Relaxed structures: ZrNbCAs

The Zr and Nb atoms of ZrNbCAs were arranged in different patterns on the sites that they share. All patterns used one cell of 16 atoms with 8 of these sites, and the atoms and the lattice relaxed.

ZrNbCAs (P-3m1), P-3m1 order with 10% unlike pairs, relaxed in r2SCAN (VASP):
{"group": "P-3m1", "cell": {"a": 3.396, "c": 12.282}, "sites": [["As", "2d", "1/3", "2/3", 0.7377], ["C", "1a", 0, 0, 0], ["C", "1b", 0, 0, 0.5], ["Nb", "2d", "1/3", "2/3", 0.4091], ["Zr", "2d", "1/3", "2/3", 0.103]]}

ZrNbCAs (P-3m1), P-3m1 order with 10% unlike pairs, relaxed in PBEsol (Quantum ESPRESSO):
{"group": "P-3m1", "cell": {"a": 3.353, "c": 12.272}, "sites": [["As", "2d", "1/3", "2/3", 0.7381], ["C", "1a", 0, 0, 0], ["C", "1b", 0, 0, 0.5], ["Nb", "2d", "1/3", "2/3", 0.4091], ["Zr", "2d", "1/3", "2/3", 0.1025]]}

ZrNbCAs (P63mc), relaxed in r2SCAN (VASP):
{"group": "P6_3mc", "cell": {"a": 3.391, "c": 12.29}, "sites": [["As", "2b", "1/3", "2/3", 0.7568], ["C", "2a", 0, 0, 0.4949], ["Nb", "2b", "1/3", "2/3", 0.4017], ["Zr", "2b", "1/3", "2/3", 0.0966]]}

ZrNbCAs (P63mc), relaxed in PBEsol (Quantum ESPRESSO):
{"group": "P6_3mc", "cell": {"a": 3.347, "c": 12.291}, "sites": [["As", "2b", "1/3", "2/3", 0.7566], ["C", "2a", 0, 0, 0.4948], ["Nb", "2b", "1/3", "2/3", 0.4023], ["Zr", "2b", "1/3", "2/3", 0.0964]]}

ZrNbCAs (P3m1), relaxed in PBEsol (Quantum ESPRESSO):
{"group": "P3m1", "cell": {"a": 3.349, "c": 24.551}, "sites": [["As", "1b", "1/3", "2/3", 0.3764], ["As", "1b", "1/3", "2/3", 0.8769], ["As", "1c", "2/3", "1/3", 0.1265], ["As", "1c", "2/3", "1/3", 0.6269], ["C", "1a", 0, 0, 0.2559], ["C", "1a", 0, 0, 0.4963], ["C", "1a", 0, 0, 0.7461], ["C", "1a", 0, 0, 0.9964], ["Nb", "1b", "1/3", "2/3", 0.6999], ["Nb", "1c", "2/3", "1/3", 0.3023], ["Nb", "1c", "2/3", "1/3", 0.4502], ["Nb", "1c", "2/3", "1/3", 0.9499], ["Zr", "1b", "1/3", "2/3", 0.0474], ["Zr", "1b", "1/3", "2/3", 0.2049], ["Zr", "1b", "1/3", "2/3", 0.547], ["Zr", "1c", "2/3", "1/3", 0.797]]}

ZrNbCAs (P-3m1), P-3m1 order with 15% unlike pairs, relaxed in r2SCAN (VASP):
{"group": "P-3m1", "cell": {"a": 3.407, "c": 24.411}, "sites": [["As", "2d", "1/3", "2/3", 0.1303], ["As", "2d", "1/3", "2/3", 0.6199], ["C", "1a", 0, 0, 0], ["C", "1b", 0, 0, 0.5], ["C", "2c", 0, 0, 0.2593], ["Nb", "2d", "1/3", "2/3", 0.3064], ["Nb", "2d", "1/3", "2/3", 0.4544], ["Zr", "2d", "1/3", "2/3", 0.7916], ["Zr", "2d", "1/3", "2/3", 0.9477]]}

ZrNbCAs (P-3m1), P-3m1 order with 15% unlike pairs, relaxed in PBEsol (Quantum ESPRESSO):
{"group": "P-3m1", "cell": {"a": 3.351, "c": 24.568}, "sites": [["As", "2d", "1/3", "2/3", 0.1306], ["As", "2d", "1/3", "2/3", 0.6195], ["C", "1a", 0, 0, 0], ["C", "1b", 0, 0, 0.5], ["C", "2c", 0, 0, 0.2602], ["Nb", "2d", "1/3", "2/3", 0.3065], ["Nb", "2d", "1/3", "2/3", 0.4546], ["Zr", "2d", "1/3", "2/3", 0.7904], ["Zr", "2d", "1/3", "2/3", 0.9486]]}
